Al3Ga3P2As4 (Pmn21)

Al3Ga3P2As4 was built from Al3PAs2 (I-4m2; itself made from AlAs by substitution) by making a 2 + 2 superlattice of Al and Ga (100) planes ({110} on the underlying cubic axes).

Method
The geometry is from PBE (VASP, 450 eV cutoff) under symmetry constraints. Single-point runs followed with the hybrid HSE06@PBE (GPAW). Values from the machine-learned potential MACE-MPA-0 follow a separate relaxation.

Computing times, on virtual CPUs of a shared server
Method | k-points | One run
PBE (VASP) | 5×3×1 | not given
r2SCAN+D3(BJ) (VASP) | 5×3×1 | not given
HSE06@PBE (GPAW) | 3×2×1 | 1.9 min on 4 CPUs
MACE-MPA-0 | n/a | under 1 s on 1 CPU
One run is the wall time to compute the 24-atom cell from scratch, at fixed geometry with those k-points, plus any analysis of its bands, orbitals and charges, which differs between methods.

The formation energy's elemental references include orthorhombic P.

Structure
data_Al3Ga3P2As4
_symmetry_space_group_name_H-M 'Pmn21'
_symmetry_Int_Tables_number 31
_cell_length_a 4.01
_cell_length_b 8.009
_cell_length_c 16.94
_cell_angle_alpha 90
_cell_angle_beta 90
_cell_angle_gamma 90
loop_
_atom_site_label
_atom_site_fract_x
_atom_site_fract_y
_atom_site_fract_z
Ga1 0 0.8749 0.9999
Al1 0 0.3758 0.0002
Ga2 0 0.8753 0.6705
Al2 0 0.3754 0.6712
Ga3 0 0.8756 0.3294
Al3 0 0.375 0.3291
P1 0 0.1255 0.2501
P2 0 0.6248 0.2498
As1 0 0.1262 0.5855
As2 0 0.6241 0.5851
As3 0 0.1259 0.915
As4 0 0.6244 0.9141

Properties
Band gap (eV): PBE gives 1.31, HSE06@PBE gives 2.09
Formation energy (eV/atom): PBE gives −0.440, MACE-MPA-0 gives −0.448
Volume per atom (Å³): PBE gives 22.67, MACE-MPA-0 gives 22.56
Bulk modulus (GPa): MACE-MPA-0 gives 79
Harmonic-mean electron mass (m_e): PBE gives 0.091

In PBE the gap is direct in this ordered cell; the valence edge is mainly As p.

Stability
At 0 K, MACE-MPA-0 finds no imaginary vibration in a supercell of 48 atoms.